Relaxed structures: Ca2BiI

One point defect at a time was put into Ca2BiI: I vacancy; Bi vacancy. The perfect cell has 28 atoms. Its lattice was held, and the atoms relaxed.

A neutral I vacancy in Ca2BiI (R-3m), 28-atom cell, spin-polarized, relaxed in r2SCAN (VASP):
{"group": "R-3", "cell": {"a": 12.409, "c": 22.702}, "sites": [["Bi", "3b", 0, 0, 0.5], ["Bi", "18f", 0.0474, 0.8098, 0.165], ["Ca", "6c", 0, 0, 0.2351], ["Ca", "18f", 0.0481, 0.808, 0.9041], ["Ca", "18f", 0.0492, 0.8106, 0.4303], ["I", "18f", 0.0447, 0.8096, 0.6668]]}

A neutral I vacancy in Ca2BiI (R-3m), 28-atom cell, spin-polarized, relaxed in PBEsol (GPAW):
{"group": "R-3", "cell": {"a": 12.259, "c": 22.256}, "sites": [["Bi", "3b", 0, 0, 0.5], ["Bi", "18f", 0.0473, 0.8098, 0.1648], ["Ca", "6c", 0, 0, 0.2363], ["Ca", "18f", 0.048, 0.8077, 0.9053], ["Ca", "18f", 0.0493, 0.8107, 0.4292], ["I", "18f", 0.0449, 0.8101, 0.6669]]}

A neutral Bi vacancy in Ca2BiI (R-3m), 28-atom cell, relaxed in r2SCAN (VASP):
{"group": "R-3", "cell": {"a": 12.409, "c": 22.702}, "sites": [["Bi", "18f", 0.0511, 0.8082, 0.6659], ["Ca", "6c", 0, 0, 0.2648], ["Ca", "18f", 0.047, 0.8149, 0.9303], ["Ca", "18f", 0.0491, 0.8103, 0.4037], ["I", "3b", 0, 0, 0.5], ["I", "18f", 0.0457, 0.8139, 0.1657]]}

A neutral Bi vacancy in Ca2BiI (R-3m), 28-atom cell, relaxed in PBEsol (GPAW):
{"group": "R-3", "cell": {"a": 12.259, "c": 22.256}, "sites": [["Bi", "18f", 0.0513, 0.8082, 0.6658], ["Ca", "6c", 0, 0, 0.2639], ["Ca", "18f", 0.0468, 0.8162, 0.9294], ["Ca", "18f", 0.0494, 0.8103, 0.4051], ["I", "3b", 0, 0, 0.5], ["I", "18f", 0.0448, 0.8124, 0.1662]]}
